Relaxed structures: HfZr3O8

In HfZr3O8, one Zr atom in 6 (site 1 of 2) was replaced by Y or Nb. All runs used one cell of 24 atoms, in which the atoms and the lattice relaxed.

Y substituting for Zr (site 1 of 2) in HfZr3O8 (I-42m), 1 in 6, spin-polarized, relaxed in PBE (Quantum ESPRESSO):
24
Lattice="-2.3026 5.9888 -0.0018 -6.4162 -0.0113 0.0018 -0.002 -0.003 7.355" pbc="T T T"
Zr -6.347 0.005 0.011
O -2.537 3.905 0.02
O -4.747 5.349 0.035
Hf -4.42 3.043 0.098
Zr -3.211 -0.005 1.84
O -0.92 0.614 1.779
Y -1.208 3.032 1.838
O -7.445 5.285 1.811
O -3.255 2.049 1.867
O -5.264 3.624 1.899
Hf -0.073 0.035 3.58
O -4.644 5.498 3.641
Zr -4.351 2.917 3.668
O -2.501 3.957 3.656
O -6.665 2.315 3.776
O -4.584 0.851 3.852
O -2.897 2.027 5.409
O -0.82 0.399 5.527
Zr -7.52 2.948 5.517
O -5.03 3.605 5.505
Zr -5.478 5.957 5.515
O -7.298 4.956 5.624
O -4.506 0.964 7.183
O -6.622 2.378 7.258

Nb substituting for Zr (site 1 of 2) in HfZr3O8 (I-42m), 1 in 6, spin-polarized, relaxed in PBE (Quantum ESPRESSO):
24
Lattice="-2.3064 5.9763 0.0014 -6.4059 -0.0032 -0.0014 0.0016 0.0023 7.2083" pbc="T T T"
Hf -4.25 2.96 0.019
O -4.574 0.885 0.088
O -6.836 2.311 0.061
O -2.948 2.089 1.655
O -5.128 3.629 1.748
Nb -1.154 2.99 1.803
Zr -5.486 5.96 1.803
O -0.876 0.489 1.856
O -7.367 4.985 1.949
O -4.524 0.959 3.514
O -6.669 2.554 3.542
Zr -4.438 3.019 3.632
Hf -8.648 5.885 3.585
O -2.527 3.848 3.685
O -4.699 5.346 3.651
O -0.792 0.675 5.328
O -7.37 5.097 5.327
Zr -3.219 0.012 5.406
Zr -1.162 2.997 5.407
O -3.053 2.054 5.485
O -5.269 3.485 5.484
O -2.448 3.963 7.128
Zr -0.058 0.068 7.18
O -4.628 5.449 7.163
